Relaxed structures: LaPd3B

In LaPd3B, every La atom was replaced by Ca, Sc or Eu. Each began in the structure of LaPd3B, and the atoms and the lattice relaxed within its symmetry.

LaPd3B (Pm-3m), unstable to distortion according to a learned potential, relaxed in PBEsol (our DFT code):
{"group": "Pm-3m", "cell": {"a": 4.348}, "sites": [["B", "1b", 0.5, 0.5, 0.5], ["La", "1a", 0, 0, 0], ["Pd", "3c", 0, 0.5, 0.5]]}

LaPd3B (Pm-3m), unstable to distortion according to a learned potential, relaxed in PBEsol+U (VASP):
{"group": "Pm-3m", "cell": {"a": 4.347}, "sites": [["B", "1b", 0.5, 0.5, 0.5], ["La", "1a", 0, 0, 0], ["Pd", "3c", 0, 0.5, 0.5]]}

LaPd3B (Pm-3m), unstable to distortion according to a learned potential, relaxed in HISS (our DFT code):
{"group": "Pm-3m", "cell": {"a": 4.386}, "sites": [["B", "1b", 0.5, 0.5, 0.5], ["La", "1a", 0, 0, 0], ["Pd", "3c", 0, 0.5, 0.5]]}

LaPd3B (Pm-3m), unstable to distortion according to a learned potential, relaxed in HSE06 (our DFT code):
{"group": "Pm-3m", "cell": {"a": 4.387}, "sites": [["B", "1b", 0.5, 0.5, 0.5], ["La", "1a", 0, 0, 0], ["Pd", "3c", 0, 0.5, 0.5]]}

CaPd3B (Pm-3m), relaxed in PBEsol (our DFT code):
{"group": "Pm-3m", "cell": {"a": 4.24}, "sites": [["B", "1b", 0.5, 0.5, 0.5], ["Ca", "1a", 0, 0, 0], ["Pd", "3c", 0, 0.5, 0.5]]}

CaPd3B (Pm-3m), relaxed in PBEsol+U (VASP):
{"group": "Pm-3m", "cell": {"a": 4.241}, "sites": [["B", "1b", 0.5, 0.5, 0.5], ["Ca", "1a", 0, 0, 0], ["Pd", "3c", 0, 0.5, 0.5]]}

CaPd3B (Pm-3m), relaxed in r2SCAN (VASP):
{"group": "Pm-3m", "cell": {"a": 4.277}, "sites": [["B", "1b", 0.5, 0.5, 0.5], ["Ca", "1a", 0, 0, 0], ["Pd", "3c", 0, 0.5, 0.5]]}

CaPd3B (Pm-3m), relaxed in HISS (our DFT code):
{"group": "Pm-3m", "cell": {"a": 4.27}, "sites": [["B", "1b", 0.5, 0.5, 0.5], ["Ca", "1a", 0, 0, 0], ["Pd", "3c", 0, 0.5, 0.5]]}

CaPd3B (Pm-3m), relaxed in HSE06 (our DFT code):
{"group": "Pm-3m", "cell": {"a": 4.275}, "sites": [["B", "1b", 0.5, 0.5, 0.5], ["Ca", "1a", 0, 0, 0], ["Pd", "3c", 0, 0.5, 0.5]]}

ScPd3B (Pm-3m), unstable to distortion according to a learned potential, relaxed in PBEsol (our DFT code):
{"group": "Pm-3m", "cell": {"a": 4.173}, "sites": [["B", "1b", 0.5, 0.5, 0.5], ["Pd", "3c", 0, 0.5, 0.5], ["Sc", "1a", 0, 0, 0]]}

ScPd3B (Pm-3m), unstable to distortion according to a learned potential, relaxed in PBEsol+U (VASP):
{"group": "Pm-3m", "cell": {"a": 4.174}, "sites": [["B", "1b", 0.5, 0.5, 0.5], ["Pd", "3c", 0, 0.5, 0.5], ["Sc", "1a", 0, 0, 0]]}

ScPd3B (Pm-3m), unstable to distortion according to a learned potential, relaxed in r2SCAN (VASP):
{"group": "Pm-3m", "cell": {"a": 4.204}, "sites": [["B", "1b", 0.5, 0.5, 0.5], ["Pd", "3c", 0, 0.5, 0.5], ["Sc", "1a", 0, 0, 0]]}

ScPd3B (Pm-3m), unstable to distortion according to a learned potential, relaxed in HISS (our DFT code):
{"group": "Pm-3m", "cell": {"a": 4.191}, "sites": [["B", "1b", 0.5, 0.5, 0.5], ["Pd", "3c", 0, 0.5, 0.5], ["Sc", "1a", 0, 0, 0]]}

ScPd3B (Pm-3m), unstable to distortion according to a learned potential, relaxed in HSE06 (our DFT code):
{"group": "Pm-3m", "cell": {"a": 4.197}, "sites": [["B", "1b", 0.5, 0.5, 0.5], ["Pd", "3c", 0, 0.5, 0.5], ["Sc", "1a", 0, 0, 0]]}

EuPd3B (Pm-3m), spin-polarized, unstable to distortion according to a learned potential, relaxed in PBEsol (our DFT code):
{"group": "Pm-3m", "cell": {"a": 4.295}, "sites": [["B", "1b", 0.5, 0.5, 0.5], ["Eu", "1a", 0, 0, 0], ["Pd", "3c", 0, 0.5, 0.5]]}

EuPd3B (Pm-3m), spin-polarized, unstable to distortion according to a learned potential, relaxed in PBEsol+U (VASP):
{"group": "Pm-3m", "cell": {"a": 4.306}, "sites": [["B", "1b", 0.5, 0.5, 0.5], ["Eu", "1a", 0, 0, 0], ["Pd", "3c", 0, 0.5, 0.5]]}

EuPd3B (Pm-3m), spin-polarized, unstable to distortion according to a learned potential, relaxed in r2SCAN (VASP):
{"group": "Pm-3m", "cell": {"a": 4.339}, "sites": [["B", "1b", 0.5, 0.5, 0.5], ["Eu", "1a", 0, 0, 0], ["Pd", "3c", 0, 0.5, 0.5]]}

EuPd3B (Pm-3m), spin-polarized, unstable to distortion according to a learned potential, relaxed in HISS (our DFT code):
{"group": "Pm-3m", "cell": {"a": 4.344}, "sites": [["B", "1b", 0.5, 0.5, 0.5], ["Eu", "1a", 0, 0, 0], ["Pd", "3c", 0, 0.5, 0.5]]}

EuPd3B (Pm-3m), spin-polarized, unstable to distortion according to a learned potential, relaxed in HSE06 (our DFT code):
{"group": "Pm-3m", "cell": {"a": 4.348}, "sites": [["B", "1b", 0.5, 0.5, 0.5], ["Eu", "1a", 0, 0, 0], ["Pd", "3c", 0, 0.5, 0.5]]}

ScPd3B (Pm-3m), held on the lattice of LaPd3B, relaxed in PBEsol (our DFT code):
{"group": "Pm-3m", "cell": {"a": 4.348}, "sites": [["B", "1b", 0.5, 0.5, 0.5], ["Pd", "3c", 0, 0.5, 0.5], ["Sc", "1a", 0, 0, 0]]}

ScPd3B (Pm-3m), held on the lattice of LaPd3B, relaxed in PBEsol+U (VASP):
{"group": "Pm-3m", "cell": {"a": 4.347}, "sites": [["B", "1b", 0.5, 0.5, 0.5], ["Pd", "3c", 0, 0.5, 0.5], ["Sc", "1a", 0, 0, 0]]}

ScPd3B (Pm-3m), held on the lattice of LaPd3B, relaxed in r2SCAN (VASP):
{"group": "Pm-3m", "cell": {"a": 4.392}, "sites": [["B", "1b", 0.5, 0.5, 0.5], ["Pd", "3c", 0, 0.5, 0.5], ["Sc", "1a", 0, 0, 0]]}

ScPd3B (Pm-3m), held on the lattice of LaPd3B, relaxed in HISS (our DFT code):
{"group": "Pm-3m", "cell": {"a": 4.386}, "sites": [["B", "1b", 0.5, 0.5, 0.5], ["Pd", "3c", 0, 0.5, 0.5], ["Sc", "1a", 0, 0, 0]]}

ScPd3B (Pm-3m), held on the lattice of LaPd3B, relaxed in HSE06 (our DFT code):
{"group": "Pm-3m", "cell": {"a": 4.387}, "sites": [["B", "1b", 0.5, 0.5, 0.5], ["Pd", "3c", 0, 0.5, 0.5], ["Sc", "1a", 0, 0, 0]]}
